Relaxed structures: HfS2

In a sheet of HfS2, every Hf atom was replaced by Ti, Zr, Sn or Ta. Each began in the structure of HfS2, and the atoms and the in-plane lattice relaxed within its symmetry.

A sheet of HfS2, relaxed in PBEsol (GPAW):
3
Lattice="3.5994 0 0 -1.7997 3.1172 0 0 0 15.9081" pbc="T T F"
S 0 2.078 6.505
Hf 0 0 7.954
S 1.8 1.039 9.403

A sheet of TaS2, held on the lattice of HfS2, relaxed in PBEsol (GPAW):
3
Lattice="3.5999 0 0 -1.8 3.1176 0 0 0 15.9081" pbc="T T F"
S 0 2.078 6.54
Ta 0 0 7.954
S 1.8 1.039 9.368
